Relaxed structures: InGa2AlSb4

One point defect at a time was put into InGa2AlSb4: Al vacancy; In vacancy; Al interstitial. The perfect cell has 32 atoms. Its lattice was held, and the atoms relaxed.

InGa2AlSb4 (P-42m), relaxed in r2SCAN+D4:
{"group": "P-42m", "cell": {"a": 6.219, "c": 6.236}, "sites": [["Al", "1c", 0, 0, 0.5], ["Ga", "2e", 0, 0.5, 0], ["In", "1b", 0.5, 0.5, 0.5], ["Sb", "4n", 0.2421, 0.2421, 0.241]]}

A neutral Al vacancy in InGa2AlSb4 (P-42m), 32-atom cell, relaxed in r2SCAN:
{"group": "I-42m", "cell": {"a": 12.489, "c": 12.519}, "sites": [["Al", "2b", 0, 0, 0.5], ["Al", "4c", 0, 0.5, 0], ["Ga", "16j", 0.0028, 0.2463, 0.7471], ["In", "8i", 0.2374, 0.2374, 0.9983], ["Sb", "8i", 0.1028, 0.1028, 0.8703], ["Sb", "8i", 0.1266, 0.1266, 0.3757], ["Sb", "16j", 0.1187, 0.3752, 0.1302]]}

A neutral Al vacancy in InGa2AlSb4 (P-42m), 32-atom cell, relaxed in PBEsol:
{"group": "I-42m", "cell": {"a": 12.434, "c": 12.471}, "sites": [["Al", "2b", 0, 0, 0.5], ["Al", "4c", 0, 0.5, 0], ["Ga", "16j", 0.0046, 0.2445, 0.7502], ["In", "8i", 0.2387, 0.2387, 0.9967], ["Sb", "8i", 0.0998, 0.0998, 0.8779], ["Sb", "8i", 0.1258, 0.1258, 0.3739], ["Sb", "16j", 0.1198, 0.3754, 0.131]]}

A neutral Al vacancy in InGa2AlSb4 (P-42m), 32-atom cell, relaxed in r2SCAN+D4:
{"group": "I-42m", "cell": {"a": 12.438, "c": 12.472}, "sites": [["Al", "2b", 0, 0, 0.5], ["Al", "4c", 0, 0.5, 0], ["Ga", "16j", 0.0027, 0.2461, 0.7471], ["In", "8i", 0.2366, 0.2366, 0.9983], ["Sb", "8i", 0.1016, 0.1016, 0.8707], ["Sb", "8i", 0.1269, 0.1269, 0.3761], ["Sb", "16j", 0.1188, 0.3752, 0.1303]]}

A neutral In vacancy in InGa2AlSb4 (P-42m), 32-atom cell, relaxed in r2SCAN:
{"group": "I-42m", "cell": {"a": 12.489, "c": 12.519}, "sites": [["Al", "8i", 0.2401, 0.2401, 0.9993], ["Ga", "16j", 0.0017, 0.245, 0.7509], ["In", "2b", 0, 0, 0.5], ["In", "4c", 0, 0.5, 0], ["Sb", "8i", 0.1092, 0.1092, 0.8785], ["Sb", "8i", 0.1336, 0.1336, 0.3737], ["Sb", "16j", 0.1285, 0.3688, 0.131]]}

A neutral In vacancy in InGa2AlSb4 (P-42m), 32-atom cell, relaxed in PBEsol:
{"group": "I-42m", "cell": {"a": 12.434, "c": 12.471}, "sites": [["Al", "8i", 0.2417, 0.2417, 0.9965], ["Ga", "16j", 0.0044, 0.2427, 0.756], ["In", "2b", 0, 0, 0.5], ["In", "4c", 0, 0.5, 0], ["Sb", "8i", 0.1055, 0.1055, 0.89], ["Sb", "8i", 0.132, 0.132, 0.3702], ["Sb", "16j", 0.1303, 0.3694, 0.1318]]}

A neutral In vacancy in InGa2AlSb4 (P-42m), 32-atom cell, relaxed in r2SCAN+D4:
{"group": "I-42m", "cell": {"a": 12.438, "c": 12.472}, "sites": [["Al", "8i", 0.2396, 0.2396, 0.9989], ["Ga", "16j", 0.002, 0.2445, 0.7512], ["In", "2b", 0, 0, 0.5], ["In", "4c", 0, 0.5, 0], ["Sb", "8i", 0.1077, 0.1077, 0.8799], ["Sb", "8i", 0.1338, 0.1338, 0.3737], ["Sb", "16j", 0.1286, 0.3688, 0.1312]]}

A neutral Al interstitial in InGa2AlSb4 (P-42m), 32-atom cell, relaxed in r2SCAN:
33
Lattice="6.2446 6.2446 6.2593 -6.2446 6.2446 -6.2593 -6.2446 -6.2446 6.2593" pbc="T T T"
Sb -4.762 1.564 -1.552
Sb -1.564 4.762 -1.552
Al -4.708 4.708 -1.505
Ga -3.165 0.044 -0.043
Ga -6.388 3.114 0.02
Ga -0.044 3.165 -0.043
Ga -3.114 6.388 0.02
Sb -1.542 1.542 1.443
Sb -4.786 -1.443 1.471
Sb -7.867 1.487 1.496
Sb -4.774 4.774 1.499
Sb 1.443 4.786 1.471
Sb -1.487 7.867 1.496
Al -6.298 0.04 3.093
Al -0.046 0.046 3.095
In -3.133 3.133 3.073
Al -0.04 6.298 3.093
Sb -4.792 -4.676 4.694
Sb -1.617 -1.457 4.714
Sb -4.799 1.574 4.686
Sb 1.457 1.617 4.714
Sb -1.574 4.799 4.686
Sb 4.676 4.792 4.694
Ga -3.23 0.048 6.199
Ga -6.282 3.2 6.176
Ga -0.048 3.23 6.199
Ga -3.2 6.282 6.176
Sb -1.488 1.488 7.622
Sb -4.771 4.771 7.703
In -3.072 3.072 9.217
In -3.167 -3.055 9.326
In 3.055 3.167 9.326
Al -0.052 0.052 9.351

A neutral Al interstitial in InGa2AlSb4 (P-42m), 32-atom cell, relaxed in PBEsol:
33
Lattice="6.217 6.217 6.2353 -6.217 6.217 -6.2353 -6.217 -6.217 6.2353" pbc="T T T"
Sb -4.743 1.578 -1.543
Al -4.679 4.679 -1.535
Sb -1.578 4.743 -1.543
Ga -3.162 0.049 -0.046
Ga -6.369 3.096 0.035
Ga -0.049 3.162 -0.046
Ga -3.096 6.369 0.035
Sb -1.544 1.544 1.424
Sb -4.765 -1.436 1.468
Sb -7.84 1.47 1.496
Sb -4.75 4.75 1.478
Sb 1.436 4.765 1.468
Sb -1.47 7.84 1.496
Al -6.275 0.036 3.092
Al -0.065 0.065 3.073
In -3.124 3.124 3.06
Al -0.036 6.275 3.092
Sb -4.773 -4.65 4.681
Sb -1.597 -1.454 4.697
Sb -4.779 1.572 4.672
Sb 1.454 1.597 4.697
Sb -1.572 4.779 4.672
Sb 4.65 4.773 4.681
Ga -3.219 0.04 6.168
Ga -6.251 3.196 6.159
Ga -0.04 3.219 6.168
Ga -3.196 6.251 6.159
Sb -1.458 1.458 7.566
Sb -4.747 4.747 7.695
In -3.031 3.031 9.164
In -3.155 -3.046 9.294
Al -0.043 0.043 9.319
In 3.046 3.155 9.294

A neutral Al interstitial in InGa2AlSb4 (P-42m), 32-atom cell, relaxed in r2SCAN+D4:
33
Lattice="6.219 6.219 6.2361 -6.219 6.219 -6.2361 -6.219 -6.219 6.2361" pbc="T T T"
Sb -4.743 1.56 -1.545
Al -4.685 4.685 -1.502
Sb -1.56 4.743 -1.545
Ga -3.153 0.044 -0.042
Ga -6.364 3.101 0.022
Ga -0.044 3.153 -0.042
Ga -3.101 6.364 0.022
Sb -1.534 1.534 1.437
Sb -4.768 -1.435 1.465
Sb -7.836 1.479 1.492
Sb -4.755 4.755 1.493
Sb 1.435 4.768 1.465
Sb -1.479 7.836 1.492
Al -6.274 0.039 3.084
Al -0.046 0.046 3.085
In -3.12 3.12 3.061
Al -0.039 6.274 3.084
Sb -4.773 -4.656 4.677
Sb -1.611 -1.452 4.697
Sb -4.78 1.568 4.668
Sb 1.452 1.611 4.697
Sb -1.568 4.78 4.668
Sb 4.656 4.773 4.677
Ga -3.218 0.048 6.175
Ga -6.256 3.188 6.152
Ga -0.048 3.218 6.175
Ga -3.188 6.256 6.152
Sb -1.477 1.477 7.588
Sb -4.751 4.751 7.675
In -3.055 3.055 9.178
In -3.154 -3.042 9.29
Al -0.051 0.051 9.317
In 3.042 3.154 9.29
